Crystal record: MgZn2HgTe4 (Pm)

This crystal was derived from MgCd2HgTe4 (Pm; itself made from CdTe by substitution) by replacing Cd by Zn.

How was it computed?
Structure relaxed by r2SCAN in our DFT code. Also run on that structure: the hybrid HSE06 (our DFT code). Relaxed separately: PBEsol (our DFT code).

Computing times, on virtual CPUs of a shared AMD EPYC server
Method | k-points | One run
r2SCAN (our DFT code) | 5×8×5 | 4 min on 1 CPU
r2SCAN (GPAW) | 5×8×5 | not given
PBEsol (our DFT code) | 5×8×5 | 2.6 min on 1 CPU
rSCAN (VASP) | 5×8×5 | not given
HISS (our DFT code) | 3×4×3 | 74 s on 2 CPUs
HSE06 (our DFT code) | 3×4×3 | 64 s on 2 CPUs
One run is the wall time to compute the 8-atom cell from scratch, at fixed geometry with those k-points, plus any analysis of its bands, orbitals and charges, which differs between methods.

Spin-orbit coupling is left out of the properties listed below, though the crystal holds Hg and Te.

Where are the atoms?
data_MgZn2HgTe4
_symmetry_space_group_name_H-M 'Pm'
_symmetry_Int_Tables_number 6
_cell_length_a 7.692
_cell_length_b 4.461
_cell_length_c 7.775
_cell_angle_alpha 90
_cell_angle_beta 109.17
_cell_angle_gamma 90
loop_
_atom_site_label
_atom_site_fract_x
_atom_site_fract_y
_atom_site_fract_z
Mg1 0.5036 0.5 0.0033
Zn1 0.5007 0 0.4994
Zn2 0.9977 0.5 0.4987
Te1 0.1292 0 0.3898
Te2 0.6146 0 0.8598
Te3 0.6275 0.5 0.3849
Te4 0.1249 0.5 0.8582
Hg1 0.0018 0 0.0059

What does the calculation predict?
Band gap (eV): r2SCAN gives 1.02, HSE06 gives 1.44, PBEsol gives 0.58
Formation energy (eV/atom): r2SCAN gives −0.573, PBEsol gives −0.420
Volume per atom (Å³): r2SCAN gives 31.50, PBEsol gives 30.79
Harmonic-mean electron mass (m_e): r2SCAN gives 0.092, PBEsol gives 0.060
Harmonic-mean hole mass (m_e): r2SCAN gives 0.22, PBEsol gives 0.15

In r2SCAN the gap is direct; the valence edge is mainly Te p; the conduction edge is mainly Hg s, Te s and Zn s.

What is known of its stability?
At 0 K, the machine-learned potential PET-OMat-S finds no imaginary vibration in a supercell of 64 atoms.